Crystal record: Ag2CrMn3O8 (R-3m)

The starting structure is that of Li2CrCo3O8 (R-3m), with Li replaced by Ag, and Co replaced by Mn.

VASP relaxed the atoms and the lattice in PBE+U, with PBE PAW potentials (O, Cr_pv, Mn_pv, Ag), a 520 eV cutoff, Gaussian smearing of 0.05 eV, U = 3.7 eV on Cr d, U = 3.9 eV on Mn d and 5×5×5 k-points along the computed cell's own vectors. r2SCAN was run once at that geometry, with no U, from the same starting spins. Its potential for Cr has the 3p shell in the core. The spins are collinear and spin–orbit coupling is left out, so no moment has an orbital part. An atom's moment is the part within a sphere round it, so the atoms' moments needn't add up to the cell's. In a test, such moments on V to Ni lay typically 0.2 to 0.4 μB from measured ordered moments. In a test, a search of spin orders like the one below ended with antiparallel spins for three in four known antiferromagnets, and with parallel ones for seven in eight ferromagnets.

Computing times, on virtual CPUs of a shared Intel Xeon server
Method | k-points | Work | Runs | Total CPU time
PBE+U (VASP) | 5×5×5 | 1 cell of 14 atoms, relaxed | 6 | 3.9 h
r2SCAN (VASP) | 5×5×5 | 1 cell of 14 atoms, fixed geometry | 1 | 26 min
A total includes any relaxation, mostly from another method's geometry, and further runs for band edges, spin states, other properties or references, whose cells and meshes can differ.

A machine-learned potential finds that the relaxed structure, once disturbed, distorts and gains about 9 meV per atom or more. In a metal, r2SCAN tends to overstate moments. The PBE+U formation energy is against the pure elements, each relaxed by the same method but with no U on Cr or Mn. It includes the fitted corrections of Wang et al. (2021) that the Materials Project uses: −0.687 eV for each O, −1.999 eV for each Cr and −1.668 eV for each Mn. In a test on known compounds, such values lay typically 0.05 eV per atom from measured enthalpies, and over 0.18 in one case of ten. It doesn't show whether the crystal is stable against other compounds.

Net spin moment of the 14-atom cell: PBE+U gives 13.00 μB, r2SCAN gives 13.00 μB
Formation energy: PBE+U gives −1.617 eV/atom
Volume: PBE+U gives 12.03 Å³ per atom

In PBE+U the state given has parallel spins, and no gap or one of under 0.1 eV. Its spins started with sizes of 4 μB on Cr and 5 μB on Mn. The crystal was first relaxed from a start with parallel spins, and two other patterns of signs were then tried at that geometry. The first state is the one given. The nearest other had antiparallel spins that cancel, and lay 57 meV per atom of Cr or Mn above it. An order that wasn't tried may lie lower. The relaxation kept the symmetry of the atoms and their starting spins. Any distortions of under 0.02 Å were then averaged out.

The crystal is trigonal (R-3m). Its 14-atom cell in extended XYZ format, in Å:
14
Lattice="3.1112 1.7962 5.0223 -3.1112 1.7962 5.0223 0 -3.5925 5.0223" pbc="T T T"
O 1.297 0.749 6.144
O -1.297 0.749 6.144
O 0 0 11.035
O 0 -1.498 6.144
O 0 1.498 8.923
O 0 0 4.032
O 1.297 -0.749 8.923
O -1.297 -0.749 8.923
Cr 0 0 7.533
Mn 1.556 -0.898 5.022
Mn -1.556 -0.898 5.022
Mn 0 1.796 5.022
Ag 0 0 1.855
Ag 0 0 13.211

Spin moments in μB, in the same order of atoms:
PBE+U: −0.16 −0.16 −0.18 −0.16 −0.16 −0.18 −0.16 −0.16 3.01 3.80 3.80 3.80 −0.16 −0.16
r2SCAN: −0.08 −0.08 −0.08 −0.08 −0.08 −0.08 −0.08 −0.08 2.93 3.52 3.52 3.52 −0.09 −0.09